Crystal record: V4W (R-3m)

The starting structure is a calculated one from the Alexandria database (agm005544074).

Method
We optimised the atoms and lattice with plane-wave r2SCAN in our DFT code, keeping the symmetry. For comparison we relaxed it with PBEsol (our DFT code).

Computing times, on virtual CPUs of a shared AMD EPYC server
Method | k-points | One run
r2SCAN (our DFT code) | 11×11×11 | 40 s on 1 CPU
PBEsol (our DFT code) | 11×11×11 | 21 s on 1 CPU
MS-PBEl (VASP) | 11×11×11 | not given
r2SCAN+SOC (our DFT code) | 11×11×11 | 60 s on 2 CPUs
HSE06 (our DFT code) | 9×9×9 | 37 s on 6 CPUs
One run is the wall time to compute the 5-atom cell from scratch, at fixed geometry with those k-points, plus any analysis of its bands, orbitals and charges, which differs between methods.

The plasma energy is the unscreened one, from the bands' slopes on the Fermi surface, which was sampled on a fine grid of its own, and not on the k-mesh. It is not the plasmon's energy, which is shifted by transitions between bands. Among metals that have been measured, Drude fits to optical data mostly come within 10% of such values for simple and noble metals. They are up to about 40% lower for transition metals and their compounds, and lower still for strongly correlated ones. The mean over directions is a root mean square. Spin-orbit coupling can matter with W: in tests on metals with 5d elements, it lowered the plasma energy by 5% typically and 17% at most. The resistivity is only the part that phonons cause in a perfect, ordered crystal, by the Boltzmann equation with harmonic phonons and no thermal expansion. In tests, half of 74 compounds measured 1.1 to 2 times r2SCAN's value, or 1.2 to 2.1 times PBEsol's, in part from their defects. A quarter measured more, carbides often several times as much, and a few about a third less than was computed. Spin-orbit coupling is left out, and can matter with W: in tests with Ta, W, Re, Ir and Pt, leaving it out put the resistivity 4 to 36% low. With a mean free path under about 3 nm a real metal's resistivity begins to saturate. That is left out, and may be why PBEsol puts titanium's and vanadium's about 25% high. Vanadium's is 60% high in r2SCAN, which makes its coupling too strong. The mean over directions is the inverse of the mean conductivity, and is near a polycrystal's value.

Structure
The crystal is trigonal (R-3m). Its primitive cell in POSCAR format:
V4W
1.0
2.1368 1.2337 4.3554
-2.1368 1.2337 4.3554
0 -2.4674 4.3554
V W
4 1
Direct
0.1979 0.1979 0.1979
0.8021 0.8021 0.8021
0.401 0.401 0.401
0.599 0.599 0.599
0 0 0

Properties
Formation energy (eV/atom): r2SCAN gives −0.040, PBEsol gives −0.040
Volume per atom (Å³): r2SCAN gives 13.78, PBEsol gives 13.49
Resistivity from phonons at 300 K (mean over directions), in μΩ cm: r2SCAN gives 22.0, PBEsol gives 18.6
Drude plasma energy (mean over directions), in eV: r2SCAN gives 6.69, PBEsol gives 6.84

It has no band gap in r2SCAN, and the states at the Fermi level are mainly V d. It has none in HSE06 either.

Stability
At 0 K, r2SCAN finds no imaginary vibration in a supercell of 320 atoms.